Mo2Ti3N5 (Immm)

This crystal was modelled from Hf2Ti3N5 (Immm; itself made from TiN by substitution) by replacing Hf by Mo.

Method
We optimised the atoms and lattice with plane-wave PBEsol in VASP, keeping the symmetry. For comparison we relaxed it with the machine-learned potential PET-OMat-S.

Computing times, on virtual CPUs of a shared server
Method | k-points | One run
PBEsol (VASP) | 9×9×9 | not given
r2SCAN (Quantum ESPRESSO) | 9×9×9 | 7.9 min on 16 CPUs
PET-OMat-S | n/a | under 1 s on 1 CPU
One run is the wall time to compute the 10-atom cell from scratch, at fixed geometry with those k-points, plus any analysis of its bands, orbitals and charges, which differs between methods.

A machine-learned potential finds that this structure, once disturbed, distorts and gains at least 34 meV per atom. The density of states is a broadened average over interpolated bands, and can be 20% or more from the value at the Fermi level itself.

Structure
data_Mo2Ti3N5
_symmetry_space_group_name_H-M 'Immm'
_symmetry_Int_Tables_number 71
_cell_length_a 2.976
_cell_length_b 4.2
_cell_length_c 15.28
_cell_angle_alpha 90
_cell_angle_beta 90
_cell_angle_gamma 90
loop_
_atom_site_label
_atom_site_fract_x
_atom_site_fract_y
_atom_site_fract_z
N1 0.5 0 0.0919
N2 0 0.5 0
N3 0 0.5 0.2047
Ti1 0 0 0.3981
Ti2 0 0 0
Mo1 0 0 0.1878

Stability
At 0 K, PET-OMat-S finds it unstable, with imaginary vibration at the zone centre (down to 82i cm⁻¹).

Properties
Method | Formation energy (eV/atom) | Volume per atom (Å³) | Density of states at E_F (states/eV per atom)
PBEsol | −1.318 | 9.55 | 0.41
PET-OMat-S | −1.151 | 9.83 | n/a

It has no band gap in PBEsol, and the states at the Fermi level are mainly Mo d and Ti d.